Relaxed structures: AlB7N8

Hydrostatic pressure was applied to AlB7N8. The atoms and the lattice relaxed at each pressure.

AlB7N8 (P-6m2), unstable to distortion according to a learned potential, relaxed in r2SCAN+D3(BJ) (VASP):
{"group": "P-6m2", "cell": {"a": 2.602, "c": 26.814}, "sites": [["Al", "1b", 0, 0, 0.5], ["B", "1a", 0, 0, 0], ["B", "2g", 0, 0, 0.1246], ["B", "2g", 0, 0, 0.2488], ["B", "2g", 0, 0, 0.3727], ["N", "1e", "2/3", "1/3", 0], ["N", "1f", "2/3", "1/3", 0.5], ["N", "2h", "1/3", "2/3", 0.1246], ["N", "2h", "1/3", "2/3", 0.3726], ["N", "2i", "2/3", "1/3", 0.2488]]}

AlB7N8 (P-6m2), unstable to distortion according to a learned potential, relaxed in PBE+D3 (CP2K):
{"group": "P-6m2", "cell": {"a": 2.608, "c": 27.493}, "sites": [["Al", "1b", 0, 0, 0.5], ["B", "1a", 0, 0, 0], ["B", "2g", 0, 0, 0.1248], ["B", "2g", 0, 0, 0.2498], ["B", "2g", 0, 0, 0.3743], ["N", "1e", "2/3", "1/3", 0], ["N", "1f", "2/3", "1/3", 0.5], ["N", "2h", "1/3", "2/3", 0.1248], ["N", "2h", "1/3", "2/3", 0.3743], ["N", "2i", "2/3", "1/3", 0.2498]]}

AlB7N8 (P-6m2), at 1 GPa, relaxed in r2SCAN+D3(BJ) (VASP):
{"group": "P-6m2", "cell": {"a": 2.599, "c": 26.105}, "sites": [["Al", "1b", 0, 0, 0.5], ["B", "1a", 0, 0, 0], ["B", "2g", 0, 0, 0.1243], ["B", "2g", 0, 0, 0.2484], ["B", "2g", 0, 0, 0.3723], ["N", "1e", "2/3", "1/3", 0], ["N", "1f", "2/3", "1/3", 0.5], ["N", "2h", "1/3", "2/3", 0.1243], ["N", "2h", "1/3", "2/3", 0.3723], ["N", "2i", "2/3", "1/3", 0.2484]]}

AlB7N8 (P-6m2), at 1 GPa, relaxed in PBE+D3(BJ) (VASP):
{"group": "P-6m2", "cell": {"a": 2.607, "c": 26.04}, "sites": [["Al", "1b", 0, 0, 0.5], ["B", "1a", 0, 0, 0], ["B", "2g", 0, 0, 0.1248], ["B", "2g", 0, 0, 0.2497], ["B", "2g", 0, 0, 0.3741], ["N", "1e", "2/3", "1/3", 0], ["N", "1f", "2/3", "1/3", 0.5], ["N", "2h", "1/3", "2/3", 0.1248], ["N", "2h", "1/3", "2/3", 0.3741], ["N", "2i", "2/3", "1/3", 0.2497]]}

AlB7N8 (P-6m2), at 1 GPa, relaxed in PBE+D3 (CP2K):
{"group": "P-6m2", "cell": {"a": 2.605, "c": 26.538}, "sites": [["Al", "1b", 0, 0, 0.5], ["B", "1a", 0, 0, 0], ["B", "2g", 0, 0, 0.1249], ["B", "2g", 0, 0, 0.2495], ["B", "2g", 0, 0, 0.3735], ["N", "1e", "2/3", "1/3", 0], ["N", "1f", "2/3", "1/3", 0.5], ["N", "2h", "1/3", "2/3", 0.1249], ["N", "2h", "1/3", "2/3", 0.3735], ["N", "2i", "2/3", "1/3", 0.2495]]}

AlB7N8 (P-6m2), at 2 GPa, relaxed in r2SCAN+D3(BJ) (VASP):
{"group": "P-6m2", "cell": {"a": 2.597, "c": 25.572}, "sites": [["Al", "1b", 0, 0, 0.5], ["B", "1a", 0, 0, 0], ["B", "2g", 0, 0, 0.1241], ["B", "2g", 0, 0, 0.2482], ["B", "2g", 0, 0, 0.3721], ["N", "1e", "2/3", "1/3", 0], ["N", "1f", "2/3", "1/3", 0.5], ["N", "2h", "1/3", "2/3", 0.1241], ["N", "2h", "1/3", "2/3", 0.372], ["N", "2i", "2/3", "1/3", 0.2482]]}

AlB7N8 (P-6m2), at 2 GPa, relaxed in PBE+D3(BJ) (VASP):
{"group": "P-6m2", "cell": {"a": 2.605, "c": 25.446}, "sites": [["Al", "1b", 0, 0, 0.5], ["B", "1a", 0, 0, 0], ["B", "2g", 0, 0, 0.1247], ["B", "2g", 0, 0, 0.2493], ["B", "2g", 0, 0, 0.3737], ["N", "1e", "2/3", "1/3", 0], ["N", "1f", "2/3", "1/3", 0.5], ["N", "2h", "1/3", "2/3", 0.1247], ["N", "2h", "1/3", "2/3", 0.3736], ["N", "2i", "2/3", "1/3", 0.2493]]}

AlB7N8 (P-6m2), at 2 GPa, relaxed in PBE+D3 (CP2K):
{"group": "P-6m2", "cell": {"a": 2.603, "c": 25.852}, "sites": [["Al", "1b", 0, 0, 0.5], ["B", "1a", 0, 0, 0], ["B", "2g", 0, 0, 0.1243], ["B", "2g", 0, 0, 0.2486], ["B", "2g", 0, 0, 0.3728], ["N", "1e", "2/3", "1/3", 0], ["N", "1f", "2/3", "1/3", 0.5], ["N", "2h", "1/3", "2/3", 0.1243], ["N", "2h", "1/3", "2/3", 0.3728], ["N", "2i", "2/3", "1/3", 0.2486]]}

AlB7N8 (P-6m2), at 3 GPa, relaxed in r2SCAN+D3(BJ) (VASP):
{"group": "P-6m2", "cell": {"a": 2.594, "c": 25.147}, "sites": [["Al", "1b", 0, 0, 0.5], ["B", "1a", 0, 0, 0], ["B", "2g", 0, 0, 0.1242], ["B", "2g", 0, 0, 0.2484], ["B", "2g", 0, 0, 0.3722], ["N", "1e", "2/3", "1/3", 0], ["N", "1f", "2/3", "1/3", 0.5], ["N", "2h", "1/3", "2/3", 0.1242], ["N", "2h", "1/3", "2/3", 0.3722], ["N", "2i", "2/3", "1/3", 0.2484]]}

AlB7N8 (P-6m2), at 3 GPa, relaxed in PBE+D3 (CP2K):
{"group": "P-6m2", "cell": {"a": 2.6, "c": 25.331}, "sites": [["Al", "1b", 0, 0, 0.5], ["B", "1a", 0, 0, 0], ["B", "2g", 0, 0, 0.1242], ["B", "2g", 0, 0, 0.2486], ["B", "2g", 0, 0, 0.3726], ["N", "1e", "2/3", "1/3", 0], ["N", "1f", "2/3", "1/3", 0.5], ["N", "2h", "1/3", "2/3", 0.1242], ["N", "2h", "1/3", "2/3", 0.3726], ["N", "2i", "2/3", "1/3", 0.2486]]}
